Relaxed structures: BaLaPd2Sb2

One point defect at a time was put into BaLaPd2Sb2: Pd vacancy; Pd-on-La antisite; Ba-on-La antisite. The perfect cell has 24 atoms. Its lattice was held, and the atoms relaxed.

A neutral Pd vacancy in BaLaPd2Sb2 (P-3m1), 24-atom cell, relaxed in r2SCAN:
{"group": "P3m1", "cell": {"a": 9.213, "c": 9.115}, "sites": [["Ba", "1b", "1/3", "2/3", 0.9977], ["Ba", "3d", 0.3333, 0.1667, 0.0014], ["La", "1b", "1/3", "2/3", 0.4981], ["La", "3d", 0.331, 0.1655, 0.498], ["Pd", "1a", 0, 0, 0.2784], ["Pd", "3d", 0.1671, 0.3342, 0.7264], ["Pd", "3d", 0.5002, 0.0004, 0.279], ["Sb", "1a", 0, 0, 0.7325], ["Sb", "1c", "2/3", "1/3", 0.2709], ["Sb", "3d", 0.1667, 0.3335, 0.2654], ["Sb", "3d", 0.5003, 0.0006, 0.7292]]}

A neutral Pd vacancy in BaLaPd2Sb2 (P-3m1), 24-atom cell, relaxed in PBEsol:
{"group": "P3m1", "cell": {"a": 9.123, "c": 8.944}, "sites": [["Ba", "1b", "1/3", "2/3", 0.0034], ["Ba", "3d", 0.3334, 0.1667, 0.9983], ["La", "1b", "1/3", "2/3", 0.5023], ["La", "3d", 0.3367, 0.1684, 0.5023], ["Pd", "1c", "2/3", "1/3", 0.7207], ["Pd", "3d", 0.0012, 0.5006, 0.2723], ["Pd", "3d", 0.1664, 0.3329, 0.7189], ["Sb", "1a", 0, 0, 0.7288], ["Sb", "1c", "2/3", "1/3", 0.2688], ["Sb", "3d", 0.0004, 0.5002, 0.7354], ["Sb", "3d", 0.1655, 0.3309, 0.2727]]}

A neutral Pd-on-La antisite in BaLaPd2Sb2 (P-3m1), 24-atom cell, relaxed in r2SCAN (doubtful: a reported test of magnetic order or of stability may not show what is said of it):
24
Lattice="0 0 -9.1155 -4.6066 -7.9789 0 -4.6066 7.9789 0" pbc="T T T"
Ba -0.141 0.044 -9.101
Ba -4.642 -0.029 -8.99
Sb -4.68 5.368 -6.837
Sb -4.633 -2.832 -6.69
Sb -7.044 1.33 -6.662
Pd -6.907 -1.384 -6.639
Pd -2.428 -1.327 -6.585
Pd -4.694 2.648 -6.561
Sb -2.362 1.295 -6.229
Pd -4.674 -5.429 -5.659
La -2.542 4.295 -4.555
La -4.877 -0.119 -4.532
Pd -8.15 0.097 -4.498
La -6.745 4.116 -4.543
Pd -2.267 1.3 -3.42
Sb -4.609 -5.395 -2.89
Pd -4.739 -2.678 -2.544
Pd -4.706 5.297 -2.466
Sb -2.396 -1.283 -2.449
Pd -6.869 1.448 -2.435
Sb -4.497 2.601 -2.373
Sb -7.053 -1.251 -2.271
Ba -2.326 -4.002 -0.09
Ba -2.316 3.99 -0.002

A neutral Pd-on-La antisite in BaLaPd2Sb2 (P-3m1), 24-atom cell, relaxed in PBEsol (doubtful: a reported test of magnetic order or of stability may not show what is said of it):
24
Lattice="0 0 -8.9441 -4.5615 -7.9008 0 -4.5615 7.9008 0" pbc="T T T"
Ba -0.147 0.067 -8.932
Ba -2.286 3.947 -8.942
Ba -4.586 -0.033 -8.812
Sb -4.631 5.349 -6.707
Sb -4.579 -2.823 -6.57
Pd -6.824 -1.369 -6.531
Sb -6.992 1.307 -6.521
Pd -2.409 -1.316 -6.432
Pd -4.66 2.644 -6.413
Sb -2.347 1.287 -6.115
Pd -4.638 -5.382 -5.559
La -6.669 4.055 -4.46
La -2.514 4.271 -4.465
La -4.842 -0.129 -4.45
Pd -8.157 0.029 -4.398
Pd -2.239 1.282 -3.36
Sb -4.564 -5.34 -2.826
Pd -4.681 -2.637 -2.516
Sb -2.352 -1.256 -2.432
Pd -6.792 1.432 -2.415
Pd -4.649 5.253 -2.436
Sb -4.435 2.569 -2.326
Sb -6.979 -1.229 -2.201
Ba -2.287 -3.961 -0.095

A neutral Ba-on-La antisite in BaLaPd2Sb2 (P-3m1), 24-atom cell, relaxed in r2SCAN:
{"group": "P-3m1", "cell": {"a": 9.213, "c": 9.115}, "sites": [["Ba", "1a", 0, 0, 0], ["Ba", "1b", 0, 0, 0.5], ["Ba", "3e", 0, 0.5, 0], ["La", "3f", 0, 0.5, 0.5], ["Pd", "2d", "1/3", "2/3", 0.7314], ["Pd", "6i", 0.1679, 0.3358, 0.2679], ["Sb", "2d", "1/3", "2/3", 0.2701], ["Sb", "6i", 0.1685, 0.337, 0.7382]]}

A neutral Ba-on-La antisite in BaLaPd2Sb2 (P-3m1), 24-atom cell, relaxed in PBEsol:
{"group": "P-3m1", "cell": {"a": 9.123, "c": 8.944}, "sites": [["Ba", "1a", 0, 0, 0], ["Ba", "1b", 0, 0, 0.5], ["Ba", "3e", 0, 0.5, 0], ["La", "3f", 0, 0.5, 0.5], ["Pd", "2d", "1/3", "2/3", 0.7301], ["Pd", "6i", 0.1677, 0.3355, 0.2676], ["Sb", "2d", "1/3", "2/3", 0.2714], ["Sb", "6i", 0.1682, 0.3365, 0.7377]]}
